Monoclinic TaNb2N from first principles

This crystal was built from TaV2N (C2/m) by replacing V by Nb.

r2SCAN: meta-GGA DFT (our DFT code), gave the structure
HSE06: hybrid DFT (our DFT code), relaxed for itself
PBEsol: plane-wave DFT (our DFT code), relaxed for itself
RPA@r2SCAN: random-phase approximation (VASP), at the r2SCAN geometry

Computing times, on virtual CPUs of a shared AMD EPYC server
Method | k-points | One run
r2SCAN (our DFT code) | 10×10×14 | 58 s on 1 CPU
PBEsol (our DFT code) | 10×10×14 | 44 s on 1 CPU
r2SCAN+rVV10 (our DFT code) | 10×10×14 | 53 s on 2 CPUs
HSE06 (our DFT code) | 8×8×11 | 38 s on 4 CPUs
RPA@r2SCAN (VASP) | n/a | not given
One run is the wall time to compute the 4-atom cell from scratch, at fixed geometry with those k-points, plus any analysis of its bands, orbitals and charges, which differs between methods. The RPA's time for a cell covers about twenty starts of its program, on the primitive cell and several k-meshes, which count as one run.

The RPA's numerical error is about 5 meV per atom in a crystal with a clear gap and 15 in one without, or at times three times that, so it doesn't resolve smaller differences. The Fermi velocity is from interpolated bands, which at times puts it 10 to 20% too low. HSE06 tends to make a metal's bands too wide and its moments too large, so a GGA is often nearer to measurement. The density of states is a broadened average over interpolated bands, and can be 20% or more from the value at the Fermi level itself.

Monoclinic, C2/m (No. 12), with a = 8.788 Å, b = 4.546 Å, c = 3.016 Å, β = 99.1°
N 2b (0, 1/2, 0)
Nb 4i (0.328, 0, 0.405)
Ta 2a (0, 0, 0)

Property | r2SCAN | HSE06 | PBEsol | RPA@r2SCAN
Formation energy (eV/atom) | −0.712 | −0.731 | −0.709 | −0.651
Volume per atom (Å³) | 14.87 | 14.71 | 14.56 | n/a
Bulk modulus (GPa) | n/a | 245 | 238 | n/a
Density of states at E_F (states/eV per atom) | 0.49 | 0.36 | 0.56 | n/a
Shear modulus (GPa) | n/a | 101 | 92 | n/a
Debye temperature from elasticity (K) | n/a | 417 | 399 | n/a
Highest phonon at Γ (cm⁻¹) | 685 | 712 | 700 | n/a
Mean Fermi velocity (10⁵ m/s) | 4.2 | 5.2 | 3.9 | n/a

It has no band gap in r2SCAN, and the states at the Fermi level are mainly Nb d and Ta d. It has none in HSE06 either.

At 0 K, r2SCAN finds no imaginary vibration at the zone centre.